Orthorhombic Ga4Al2As5P from first principles

This crystal was built from Ga2AlP3 (I-4m2; itself made from GaP by substitution) by replacing 83.3% of the P by As in an ordered pattern.

Structure relaxed by PBEsol in a DFT program. Also run on that structure: the hybrid HSE06. Relaxed separately: r2SCAN.

Computing times, on virtual CPUs of a shared Intel Xeon (Granite Rapids) server
Method | k-points | One run
PBEsol | 5×5×5 | 2.6 min on 1 CPU
r2SCAN | 5×5×5 | 2.2 min on 1 CPU
HSE06 | 3×3×3 | 9.6 min on 2 CPUs
One run is the wall time to compute the 12-atom cell from scratch, at fixed geometry with those k-points, plus any analysis of its bands, orbitals and charges, which differs between methods.

The formation energy's elemental references include orthorhombic P.

data_Ga4Al2As5P
_symmetry_space_group_name_H-M 'C222'
_symmetry_Int_Tables_number 21
_cell_length_a 5.628
_cell_length_b 16.881
_cell_length_c 5.628
_cell_angle_alpha 90
_cell_angle_beta 90
_cell_angle_gamma 90
loop_
_atom_site_label
_atom_site_fract_x
_atom_site_fract_y
_atom_site_fract_z
Al1 0.25 0.25 0.7469
As1 0 0.5 0.5
P1 0 0 0
As2 0 0.1649 0.5
As3 0 0.3339 0
Ga1 0.245 0.0811 0.2439

Method | Band gap (eV) | Formation energy (eV/atom) | Volume per atom (Å³) | Bulk modulus (GPa)
PBEsol | 1.05 | −0.367 | 22.28 | 73
HSE06 | 1.99 | n/a | n/a | n/a
r2SCAN | 1.60 | n/a | 22.36 | n/a

In PBEsol the gap is direct in this ordered cell; the valence edge is mainly As p; the conduction edge is mainly Ga s and As s.

At 0 K, PBEsol finds no imaginary vibration at the zone centre. Its PBEsol energy of mixing from Ga2AlP3 and Ga2AlAs3 in the I-4m2 structure is +6 meV/atom.